Crystal record: CsO2Cl (C2/c)

This crystal was modelled from NaO2Cl (C2/c) by replacing Na by Cs.

Our DFT code relaxed the cell in PBEsol, with our DFT code's soft PAW datasets, plane waves to 420 eV, Gaussian smearing of 0.02 eV. That geometry also served for the hybrid DD-r2SCANH (our DFT code). A copy was also relaxed with the hybrid HSE06 (our DFT code).

Computing times, on virtual CPUs of a shared AMD EPYC server
Method | k-points | One run
PBEsol (our DFT code) | 6×6×4 | 35 s on 1 CPU
DD-r2SCANH (our DFT code) | 3×3×2 | 58 s on 1 CPU
HSE06 (our DFT code) | 3×3×2 | 40 s on 1 CPU
HSE06 (Quantum ESPRESSO) | 3×3×2 | not given
HSE06+BSE (VASP) | 5×5×4 | not given
One run is the wall time to compute the 8-atom cell from scratch, at fixed geometry with those k-points, plus any analysis of its bands, orbitals and charges, which differs between methods. One run of DD-r2SCANH (our DFT code) leaves out the run for its permittivity. Semilocal runs correct the energies, forces and stresses of HSE06 (our DFT code) for a coarse k-mesh, and a single run's time leaves them out. The time of a method with +BSE in its name includes its semilocal bands and screening, but not the run whose gap it borrows.

A machine-learned potential finds that this structure, once disturbed, distorts and gains at least 6 meV per atom. DD-r2SCANH is a dielectric-dependent global hybrid on r2SCAN, whose share of exact exchange is 1/ε∞. By the cell's electronic permittivity in r2SCAN, 1/ε∞ is 44.4%. The HSE06 k-mesh is coarse, which can put its gap about 0.05 eV off.

The crystal is monoclinic (C2/c). Its primitive cell in fractional coordinates:
a, b, c = 5.338, 5.338, 8.041 Å; α, β, γ = 103.09°, 103.09°, 91.68°
O 0.8568 0.3154 0.1331
O 0.1432 0.6846 0.8669
O 0.6846 0.1432 0.3669
O 0.3154 0.8568 0.6331
Cs 0.8528 0.1472 0.75
Cs 0.1472 0.8528 0.25
Cl 0.3449 0.6551 0.75
Cl 0.6551 0.3449 0.25

Property | PBEsol | HSE06 | DD-r2SCANH
Band gap (eV) | 2.90 | 4.60 | 7.51
Formation energy (eV/atom) | −0.765 | −0.653 | n/a
Volume per atom (Å³) | 27.07 | 29.22 | n/a
Mean static permittivity | 5.1 | n/a | n/a
Harmonic-mean hole mass (m_e) | 3.30 | 4.09 | n/a

In PBEsol the gap is nearly direct; the valence edge is mainly O p and Cl p. In VASP, PBEsol gives a volume per atom of 25.69 Å³. PBEsol+D3(BJ) in the program GPAW has no result, as it relaxes the crystal to another structure. Local-orbital PBEsol+D3 in the program SIESTA has no result, as it relaxes the crystal to another structure. Excitons were added by the Bethe-Salpeter equation (HSE06+BSE, in VASP), on r2SCAN bands moved rigidly to the gap of HSE06. In tests, such excitons' binding energies lay 10 to 90% above those of published calculations. The ions are held still. In a polar crystal their screening weakens the real binding, at times severalfold if it is well under 1 eV. HSE06's gap is often 1 to 3 eV too narrow in a wide-gap crystal, and about 1 eV in a thin film, which puts the excitons too low by as much, and an index up to 15% too high. In HSE06+BSE, the lowest direct exciton's binding energy is 3.85 eV and the lowest bright exciton's energy is 3.39 eV. The binding energy counts from the smallest direct gap, and that exciton is dark or weak.

At 0 K, PBEsol finds almost no stiffness against one strain.